Relaxed structures: KFeSe2

Biaxial strain was applied to KFeSe2 in the (001) plane. Positive strain is tensile. Indices refer to the conventional cell of the ordered crystal (C2/c). The atoms and the rest of the lattice relaxed, so that the only stress is the imposed one.

KFeSe2 (C2/c), -3% biaxial strain in the (001) plane, spin-polarized, not the ground state, relaxed in PBE (VASP):
{"group": "C2/c", "cell": {"a": 7.117, "b": 11.34, "c": 5.671, "beta": 112.31}, "sites": [["Fe", "4e", 0, 0.0028, 0.75], ["K", "4e", 0, 0.3629, 0.25], ["Se", "8f", 0.1999, 0.1151, 0.0986]]}

KFeSe2 (C2/c), -1.5% biaxial strain in the (001) plane, spin-polarized, not the ground state, relaxed in PBE (VASP):
{"group": "C2/c", "cell": {"a": 7.227, "b": 11.515, "c": 5.632, "beta": 112.38}, "sites": [["Fe", "4e", 0, 0.0024, 0.25], ["K", "4e", 0, 0.3629, 0.75], ["Se", "8f", 0.1977, 0.1142, 0.5993]]}

KFeSe2 (C2/c), +1.5% biaxial strain in the (001) plane, spin-polarized, not the ground state, relaxed in PBE (VASP):
{"group": "C2/c", "cell": {"a": 7.447, "b": 11.866, "c": 5.574, "beta": 112.64}, "sites": [["Fe", "4e", 0, 0.0019, 0.25], ["K", "4e", 0, 0.3618, 0.75], ["Se", "8f", 0.1942, 0.1117, 0.6017]]}

KFeSe2 (C2/c), +3% biaxial strain in the (001) plane, spin-polarized, not the ground state, relaxed in PBE (VASP):
{"group": "C2/c", "cell": {"a": 7.557, "b": 12.041, "c": 5.551, "beta": 112.86}, "sites": [["Fe", "4e", 0, 0.0019, 0.75], ["K", "4e", 0, 0.3609, 0.25], ["Se", "8f", 0.1927, 0.1102, 0.1035]]}

KFeSe2 (C2/c), +3% biaxial strain in the (001) plane, other dimensions held, spin-polarized, not the ground state, relaxed in PBE (VASP):
{"group": "C2/c", "cell": {"a": 7.557, "b": 12.041, "c": 5.625, "beta": 113.08}, "sites": [["Fe", "4e", 0, 0.002, 0.75], ["K", "4e", 0, 0.3613, 0.25], ["Se", "8f", 0.1923, 0.1095, 0.1031]]}
